Computed properties of La4PtNiPd2 (Pmm2)

This crystal was modelled from La4PtPd3 (Pmm2) by replacing 33.3% of the Pd by Ni in an ordered pattern.

How was it computed?
The geometry is from r2SCAN (500 eV cutoff) under symmetry constraints. Values from the hybrid HSE06, PBEsol and the machine-learned potential PET-OMat-S follow a separate relaxation.

Computing times, on virtual CPUs of a shared AMD EPYC server
Method | k-points | One run
r2SCAN | 9×8×3 | 1.8 min on 1 CPU
PBEsol | 9×8×3 | 85 s on 1 CPU
r2SCAN+rVV10 | 9×8×3 | 96 s on 1 CPU
HSE06 | 7×7×3 | 2.2 min on 6 CPUs
HISS | 7×7×3 | 76 s on 6 CPUs
PET-OMat-S | n/a | under 1 s on 1 CPU
One run is the wall time to compute the 8-atom cell from scratch, at fixed geometry with those k-points, plus any analysis of its bands, orbitals and charges, which differs between methods.

The properties listed below are for a state with no moment on Ni. HSE06 tends to make a metal's bands too wide and its moments too large, so a GGA is often nearer to measurement. The density of states is a broadened average over interpolated bands, and can be 20% or more from the value at the Fermi level itself.

Where are the atoms?
Orthorhombic, Pmm2 (No. 25), with a = 3.960 Å, b = 4.572 Å, c = 10.983 Å
Ni 1a (0, 0, 0.7184)
Pd 1b (0, 1/2, 0.5551), 1c (1/2, 0, 0.2242)
La 1a (0, 0, 0.9905), 1b (0, 1/2, 0.2667), 1c (1/2, 0, 0.5085), 1d (1/2, 1/2, 0.7716)
Pt 1d (1/2, 1/2, 0.0448)

What does the calculation predict?
Property | r2SCAN | HSE06 | PBEsol | PET-OMat-S
Formation energy (eV/atom) | −0.805 | −0.878 | −0.726 | −0.783
Volume per atom (Å³) | 24.85 | 25.04 | 23.82 | 25.07
Bulk modulus (GPa) | 72 | 69 | 77 | 65
Density of states within 0.4 eV of E_F (states/eV per atom) | 0.74 | 0.62 | 0.76 | n/a
Shear modulus (GPa) | 18 | 20 | 21 | 14
Debye temperature from elasticity (K) | 169 | 177 | 179 | 148

It has no band gap in r2SCAN. It has none in HSE06 or HISS either.

What is known of its stability?
At 0 K, PBEsol finds no imaginary vibration at the zone centre. Its r2SCAN energy of mixing from La4PtPd3 and La4PtNi3 in the Pmm2 structure is +7 meV/atom.